Relaxed structures: ZrTiGeSi3

A uniaxial stress strained ZrTiGeSi3 along [001]. Positive strain is tensile. Indices refer to the conventional cell of the ordered crystal (C2). The atoms and the rest of the lattice relaxed, so that the only stress is the imposed one.

ZrTiGeSi3 (C2), +1.2% uniaxial strain along [001], relaxed in r2SCAN (VASP):
{"group": "C2", "cell": {"a": 5.01, "b": 8.573, "c": 5.072, "beta": 118.92}, "sites": [["Ge", "2a", 0, 0.8379, 0], ["Si", "2a", 0, 0.1582, 0], ["Si", "2b", 0, 0.5971, 0.5], ["Si", "2b", 0, 0.9088, 0.5], ["Ti", "2b", 0, 0.2492, 0.5], ["Zr", "2a", 0, 0.4987, 0]]}

ZrTiGeSi3 (C2), +1.2% uniaxial strain along [001], relaxed in PBEsol (GPAW):
{"group": "C2", "cell": {"a": 4.975, "b": 8.486, "c": 5.05, "beta": 118.76}, "sites": [["Ge", "2a", 0, 0.8359, 0], ["Si", "2a", 0, 0.1596, 0], ["Si", "2b", 0, 0.5944, 0.5], ["Si", "2b", 0, 0.9122, 0.5], ["Ti", "2b", 0, 0.2497, 0.5], ["Zr", "2a", 0, 0.4982, 0]]}

ZrTiGeSi3 (C2), +1.2% uniaxial strain along [001], relaxed in LDA (CP2K):
{"group": "C2", "cell": {"a": 4.944, "b": 8.446, "c": 5.012, "beta": 118.82}, "sites": [["Ge", "2a", 0, 0.8356, 0], ["Si", "2a", 0, 0.16, 0], ["Si", "2b", 0, 0.5942, 0.5], ["Si", "2b", 0, 0.9122, 0.5], ["Ti", "2b", 0, 0.2497, 0.5], ["Zr", "2a", 0, 0.4983, 0]]}

ZrTiGeSi3 (C2), +2.4% uniaxial strain along [001], relaxed in r2SCAN (VASP):
{"group": "C2", "cell": {"a": 5.016, "b": 8.565, "c": 5.069, "beta": 118.13}, "sites": [["Ge", "2a", 0, 0.8373, 0], ["Si", "2a", 0, 0.1572, 0], ["Si", "2b", 0, 0.5979, 0.5], ["Si", "2b", 0, 0.91, 0.5], ["Ti", "2b", 0, 0.2504, 0.5], ["Zr", "2a", 0, 0.4973, 0]]}

ZrTiGeSi3 (C2), +2.4% uniaxial strain along [001], relaxed in PBEsol (GPAW):
{"group": "C2", "cell": {"a": 4.982, "b": 8.479, "c": 5.046, "beta": 117.97}, "sites": [["Ge", "2a", 0, 0.8349, 0], ["Si", "2a", 0, 0.1584, 0], ["Si", "2b", 0, 0.5955, 0.5], ["Si", "2b", 0, 0.9137, 0.5], ["Ti", "2b", 0, 0.2509, 0.5], ["Zr", "2a", 0, 0.4967, 0]]}

ZrTiGeSi3 (C2), +2.4% uniaxial strain along [001], relaxed in LDA (CP2K):
{"group": "C2", "cell": {"a": 4.951, "b": 8.438, "c": 5.008, "beta": 118.04}, "sites": [["Ge", "2a", 0, 0.8348, 0], ["Si", "2a", 0, 0.1588, 0], ["Si", "2b", 0, 0.5953, 0.5], ["Si", "2b", 0, 0.9136, 0.5], ["Ti", "2b", 0, 0.2508, 0.5], ["Zr", "2a", 0, 0.4968, 0]]}

ZrTiGeSi3 (C2), +3.6% uniaxial strain along [001], relaxed in r2SCAN (VASP):
{"group": "C2", "cell": {"a": 5.023, "b": 8.557, "c": 5.069, "beta": 117.37}, "sites": [["Ge", "2a", 0, 0.8367, 0], ["Si", "2a", 0, 0.1564, 0], ["Si", "2b", 0, 0.5986, 0.5], ["Si", "2b", 0, 0.9109, 0.5], ["Ti", "2b", 0, 0.2514, 0.5], ["Zr", "2a", 0, 0.496, 0]]}

ZrTiGeSi3 (C2), +3.6% uniaxial strain along [001], relaxed in PBEsol (GPAW):
{"group": "C2", "cell": {"a": 4.989, "b": 8.472, "c": 5.043, "beta": 117.19}, "sites": [["Ge", "2a", 0, 0.8342, 0], ["Si", "2a", 0, 0.1573, 0], ["Si", "2b", 0, 0.5964, 0.5], ["Si", "2b", 0, 0.9149, 0.5], ["Ti", "2b", 0, 0.2519, 0.5], ["Zr", "2a", 0, 0.4953, 0]]}

ZrTiGeSi3 (C2), +3.6% uniaxial strain along [001], relaxed in LDA (CP2K):
{"group": "C2", "cell": {"a": 4.957, "b": 8.43, "c": 5.006, "beta": 117.26}, "sites": [["Ge", "2a", 0, 0.8342, 0], ["Si", "2a", 0, 0.1578, 0], ["Si", "2b", 0, 0.5962, 0.5], ["Si", "2b", 0, 0.9147, 0.5], ["Ti", "2b", 0, 0.2517, 0.5], ["Zr", "2a", 0, 0.4954, 0]]}

ZrTiGeSi3 (C2), +3.6% uniaxial strain along [001], other dimensions held, relaxed in r2SCAN (VASP):
{"group": "C2", "cell": {"a": 5.048, "b": 8.583, "c": 5.126, "beta": 117.94}, "sites": [["Ge", "2a", 0, 0.8383, 0], ["Si", "2a", 0, 0.1568, 0], ["Si", "2b", 0, 0.598, 0.5], ["Si", "2b", 0, 0.9092, 0.5], ["Ti", "2b", 0, 0.2504, 0.5], ["Zr", "2a", 0, 0.4974, 0]]}

ZrTiGeSi3 (C2), +3.6% uniaxial strain along [001], other dimensions held, relaxed in PBEsol (GPAW):
{"group": "C2", "cell": {"a": 5.013, "b": 8.495, "c": 5.106, "beta": 117.79}, "sites": [["Ge", "2a", 0, 0.8359, 0], ["Si", "2a", 0, 0.1582, 0], ["Si", "2b", 0, 0.5953, 0.5], ["Si", "2b", 0, 0.913, 0.5], ["Ti", "2b", 0, 0.2508, 0.5], ["Zr", "2a", 0, 0.4969, 0]]}

ZrTiGeSi3 (C2), +3.6% uniaxial strain along [001], other dimensions held, relaxed in LDA (CP2K):
{"group": "C2", "cell": {"a": 4.981, "b": 8.454, "c": 5.065, "beta": 117.84}, "sites": [["Ge", "2a", 0, 0.8356, 0], ["Si", "2a", 0, 0.1585, 0], ["Si", "2b", 0, 0.5952, 0.5], ["Si", "2b", 0, 0.9131, 0.5], ["Ti", "2b", 0, 0.2507, 0.5], ["Zr", "2a", 0, 0.4969, 0]]}
